Relaxed structures: Ta6Mo5Co

One point defect at a time was put into Ta6Mo5Co: Mo vacancy (site 3 of 3); C interstitial. The perfect cell has 24 atoms. Its lattice was held, and the atoms relaxed.

A neutral Mo vacancy (site 3 of 3) in Ta6Mo5Co (Immm), 24-atom cell, relaxed in r2SCAN:
23
Lattice="4.5114 6.373 0 4.5114 -6.373 0 -2.2557 -3.1865 -6.7747" pbc="T T T"
Ta 2.264 -1.599 -6.773
Ta 2.247 1.599 -6.773
Mo 2.256 -6.373 -4.566
Mo 2.256 0 -4.552
Ta 4.509 -4.754 -4.493
Mo 2.256 -3.19 -4.514
Mo 6.767 -3.183 -4.514
Ta -0.003 -1.585 -4.521
Ta 4.514 -1.619 -4.493
Ta 4.514 1.585 -4.521
Mo 4.511 -6.367 -2.258
Mo 4.512 -0.006 -2.258
Ta 2.293 -4.756 -2.25
Ta 2.293 -1.616 -2.242
Ta 6.73 -1.617 -2.25
Ta 2.218 1.616 -2.242
Mo 4.511 3.186 -2.206
Ta 4.498 -4.731 -0.045
Co 2.265 -3.188 0.001
Co 6.758 -3.185 0.001
Ta 4.525 -1.642 -0.045
Mo 2.256 0 -0.009
Mo 6.767 0 -0.002

A neutral Mo vacancy (site 3 of 3) in Ta6Mo5Co (Immm), 24-atom cell, relaxed in PBEsol:
23
Lattice="4.484 6.3334 0 4.484 -6.3334 0 -2.242 -3.1667 -6.7298" pbc="T T T"
Co 0.009 -6.335 -6.726
Co 4.475 -6.332 -6.726
Mo 2.242 -6.333 -4.531
Ta 4.481 -4.726 -4.466
Mo 2.242 -3.17 -4.486
Mo 6.726 -3.163 -4.486
Ta -0.002 -1.575 -4.492
Ta 4.487 -1.608 -4.466
Mo 2.242 0 -4.52
Ta 4.487 1.575 -4.492
Mo 4.484 -6.331 -2.244
Ta 2.28 -4.726 -2.232
Ta 2.28 -1.607 -2.227
Ta 6.688 -1.607 -2.232
Mo 4.484 -0.002 -2.244
Ta 2.204 1.607 -2.227
Mo 4.484 3.167 -2.195
Ta 4.472 -4.7 -0.044
Ta 4.496 -1.633 -0.044
Mo 2.242 0 -0.01
Mo 6.726 0 -0.002
Ta 4.492 1.579 0
Ta 4.476 4.754 0

A neutral Mo vacancy (site 3 of 3) in Ta6Mo5Co (Immm), 24-atom cell, relaxed in r2SCAN+rVV10:
23
Lattice="4.4998 6.3555 0 4.4998 -6.3555 0 -2.2499 -3.1778 -6.7557" pbc="T T T"
Co 0.009 -6.357 -6.755
Co 4.491 -6.354 -6.755
Ta 2.258 -1.594 -6.754
Ta 2.242 1.594 -6.754
Mo 2.25 -6.356 -4.553
Ta 4.497 -4.74 -4.48
Mo 2.25 -3.181 -4.502
Mo 6.75 -3.174 -4.502
Ta -0.003 -1.58 -4.508
Ta 4.503 -1.615 -4.48
Mo 2.25 0 -4.54
Ta 4.503 1.58 -4.508
Mo 4.499 -6.35 -2.252
Mo 4.5 -0.006 -2.252
Ta 2.289 -4.742 -2.242
Ta 2.289 -1.614 -2.235
Ta 6.711 -1.614 -2.242
Ta 2.211 1.614 -2.235
Mo 4.5 3.178 -2.2
Ta 4.487 -4.716 -0.047
Ta 4.513 -1.64 -0.047
Mo 2.25 0 -0.009
Mo 6.75 0 -0.002

A neutral C interstitial in Ta6Mo5Co (Immm), 24-atom cell, relaxed in r2SCAN:
25
Lattice="4.5114 6.373 0 4.5114 -6.373 0 -2.2557 -3.1865 -6.7747" pbc="T T T"
Mo 0.034 -3.221 -6.759
Mo 4.544 -3.194 -6.771
Ta 2.28 -1.603 -6.744
Co 0.011 -0.012 -6.742
Ta 2.266 1.562 -6.74
C 3.509 -0.021 -5.75
Mo 2.279 -6.396 -4.568
Ta 4.492 -4.761 -4.503
Mo 2.277 -3.197 -4.498
Ta -0.024 -1.646 -4.502
Ta 4.535 -1.601 -4.515
Ta 4.526 1.56 -4.512
Mo 2.282 3.158 -4.493
Mo 2.105 -0.013 -4.378
Ta 2.288 -4.814 -2.268
Mo 4.528 -0.021 -2.251
Mo 4.568 -3.203 -2.219
Ta 2.293 -1.627 -2.223
Ta 6.795 -1.613 -2.244
Mo 0.019 -0.02 -2.247
Ta 2.292 1.607 -2.193
Mo 4.55 3.165 -2.189
Co 2.516 -3.217 -0.196
Ta 4.563 -4.82 -0.001
Ta 4.568 -1.597 -0.003

A neutral C interstitial in Ta6Mo5Co (Immm), 24-atom cell, relaxed in PBEsol:
25
Lattice="4.484 6.3334 0 4.484 -6.3334 0 -2.242 -3.1667 -6.7298" pbc="T T T"
Ta 2.296 -7.959 -6.729
Mo 0.035 -3.201 -6.715
Mo 4.516 -3.175 -6.727
Ta 2.268 -1.588 -6.699
Co 0.01 -0.011 -6.697
Ta 2.254 1.547 -6.694
C 3.488 -0.021 -5.711
Mo 2.267 -6.357 -4.536
Ta 4.466 -4.732 -4.474
Mo 2.263 -3.177 -4.467
Ta -0.024 -1.635 -4.474
Ta 4.505 -1.588 -4.49
Ta 4.497 1.546 -4.487
Mo 2.268 3.139 -4.462
Mo 2.086 -0.012 -4.339
Ta 2.271 -4.786 -2.253
Mo 4.539 -3.183 -2.205
Ta 2.277 -1.615 -2.208
Ta 6.754 -1.605 -2.227
Mo 0.014 -0.019 -2.23
Mo 4.501 -0.021 -2.235
Ta 2.278 1.599 -2.175
Mo 4.523 3.146 -2.181
Co 2.51 -3.199 -0.201
Ta 4.543 -1.587 -0.001

A neutral C interstitial in Ta6Mo5Co (Immm), 24-atom cell, relaxed in r2SCAN+rVV10:
25
Lattice="4.4998 6.3555 0 4.4998 -6.3555 0 -2.2499 -3.1778 -6.7557" pbc="T T T"
Mo 4.532 -3.185 -6.752
Mo 0.034 -3.213 -6.74
Ta 2.273 -1.598 -6.726
Co 0.011 -0.012 -6.723
Ta 2.259 1.557 -6.721
C 3.501 -0.021 -5.734
Mo 2.273 -6.379 -4.556
Ta 4.481 -4.749 -4.491
Mo 2.271 -3.188 -4.485
Ta -0.024 -1.641 -4.49
Ta 4.523 -1.597 -4.502
Ta 4.515 1.556 -4.499
Mo 2.276 3.149 -4.48
Mo 2.098 -0.013 -4.364
Ta 2.282 -4.8 -2.261
Mo 4.556 -3.194 -2.213
Ta 2.287 -1.623 -2.217
Ta 6.778 -1.609 -2.236
Mo 0.018 -0.019 -2.241
Mo 4.516 -0.021 -2.245
Ta 2.286 1.603 -2.186
Mo 4.539 3.157 -2.183
Co 2.512 -3.208 -0.198
Ta 4.552 -4.807 0
Ta 4.557 -1.594 -0.003
